Orthorhombic Ta3TiV2Cu2 from first principles

This crystal was built from Ti2VAu (P42/mmc) by replacing Au by Cu, then replacing 75% of the Ti by Ta in an ordered pattern.

Structure relaxed by r2SCAN in our DFT code. Also run on that structure: rev-vdW-DF2+SOC (VASP). Relaxed separately: PBEsol (our DFT code) and the machine-learned potential SevenNet-0.

Computing times, on virtual CPUs of a shared AMD EPYC server
Method | k-points | One run
r2SCAN (our DFT code) | 8×8×8 | 2.9 min on 2 CPUs
PBEsol (our DFT code) | 8×8×8 | 2.2 min on 2 CPUs
rev-vdW-DF2+SOC (VASP) | 8×8×8 | not given
r2SCAN+D3(BJ) (our DFT code) | 8×8×8 | 1.7 min on 2 CPUs
SevenNet-0 | n/a | under 1 s on 1 CPU
One run is the wall time to compute the 8-atom cell from scratch, at fixed geometry with those k-points, plus any analysis of its bands, orbitals and charges, which differs between methods.

r2SCAN tends to overstate a metal's moments. The density of states is a broadened average over interpolated bands, and can be 20% or more from the value at the Fermi level itself. The spins were started parallel, and another order may lie lower.

The crystal is orthorhombic, Pmm2 (No. 25), with a = 4.880 Å, b = 5.046 Å, c = 4.951 Å. Its sites are Ta 2g (0, 0.250, 0.004), 1c (1/2, 0, 0.251); Ti 1c (1/2, 0, 0.750); V 2f (0.248, 1/2, 0.495); Cu 1a (0, 0, 0.507), 1d (1/2, 1/2, 0.995).

Property | Method and value
Formation energy (eV/atom) | r2SCAN gives 0.083, PBEsol gives 0.088, SevenNet-0 gives 0.095
Spin moment per atom (μB) | r2SCAN gives 0.20, PBEsol gives 0.10, rev-vdW-DF2+SOC gives 0.12
Volume per atom (Å³) | r2SCAN gives 15.24, PBEsol gives 14.90, SevenNet-0 gives 15.56
Bulk modulus (GPa) | SevenNet-0 gives 175
Density of states within 0.4 eV of E_F (states/eV per atom) | r2SCAN gives 0.94, PBEsol gives 1.14, rev-vdW-DF2+SOC gives 1.15

It has no band gap in r2SCAN, and the states at the Fermi level are mainly V d and Ta d.

At 0 K, r2SCAN finds no imaginary vibration at the zone centre. In r2SCAN it is unstable against its elements.